Relaxed structures: ZnSnO3

In ZnSnO3, every Sn atom was replaced by Si or Hf. Each began in the structure of ZnSnO3, and the atoms and the lattice relaxed within its symmetry.

ZnSnO3 (R3c), relaxed in PBEsol (VASP):
{"group": "R3c", "cell": {"a": 5.286, "c": 14.025}, "sites": [["O", "18b", 0.0355, 0.3596, 0.2864], ["Sn", "6a", 0, 0, 0.2182], ["Zn", "6a", 0, 0, 0.0007]]}

ZnSnO3 (R3c), relaxed in r2SCAN0 (VASP):
{"group": "R3c", "cell": {"a": 5.241, "c": 13.946}, "sites": [["O", "18b", 0.0149, 0.3111, 0.3793], ["Sn", "6a", 0, 0, 0.283], ["Zn", "6a", 0, 0, 0.0011]]}

ZnSnO3 (R3c), relaxed in vdW-DF (SIESTA):
{"group": "R3c", "cell": {"a": 5.437, "c": 14.307}, "sites": [["O", "18b", 0.0361, 0.3632, 0.2856], ["Sn", "6a", 0, 0, 0.2202], ["Zn", "6a", 0, 0, 0.0013]]}

ZnSiO3 (R3c), relaxed in r2SCAN (GPAW):
{"group": "R3c", "cell": {"a": 4.854, "c": 12.387}, "sites": [["O", "18b", 0.0673, 0.3367, 0.2945], ["Si", "6a", 0, 0, 0.2155], ["Zn", "6a", 0, 0, 0.4791]]}

ZnHfO3 (R3c), relaxed in PBEsol (VASP):
{"group": "R3c", "cell": {"a": 5.264, "c": 14.27}, "sites": [["Hf", "6a", 0, 0, 0.2832], ["O", "18b", 0.015, 0.3138, 0.3792], ["Zn", "6a", 0, 0, 0.001]]}

ZnHfO3 (R3c), relaxed in r2SCAN0 (VASP):
{"group": "R3c", "cell": {"a": 5.251, "c": 14.199}, "sites": [["Hf", "6a", 0, 0, 0.2829], ["O", "18b", 0.0153, 0.3133, 0.3794], ["Zn", "6a", 0, 0, 0.0008]]}

ZnHfO3 (R3c), relaxed in vdW-DF (SIESTA):
{"group": "R3c", "cell": {"a": 5.396, "c": 14.554}, "sites": [["Hf", "6a", 0, 0, 0.2826], ["O", "18b", 0.016, 0.3698, 0.0444], ["Zn", "6a", 0, 0, 0.0058]]}
